Relaxed structures: CsI

In CsI, every Cs atom was replaced by K or Rb. Each began in the structure of CsI, and the atoms and the lattice relaxed within its symmetry.

CsI (Pm-3m), relaxed in PBE (CP2K):
{"group": "Pm-3m", "cell": {"a": 4.692}, "sites": [["Cs", "1a", 0, 0, 0], ["I", "1b", 0.5, 0.5, 0.5]]}

RbI (Pm-3m), relaxed in PBE (CP2K):
{"group": "Pm-3m", "cell": {"a": 4.496}, "sites": [["I", "1b", 0.5, 0.5, 0.5], ["Rb", "1a", 0, 0, 0]]}

RbI (Pm-3m), held on the lattice of CsI, relaxed in PBE (CP2K):
{"group": "Pm-3m", "cell": {"a": 4.692}, "sites": [["I", "1b", 0.5, 0.5, 0.5], ["Rb", "1a", 0, 0, 0]]}
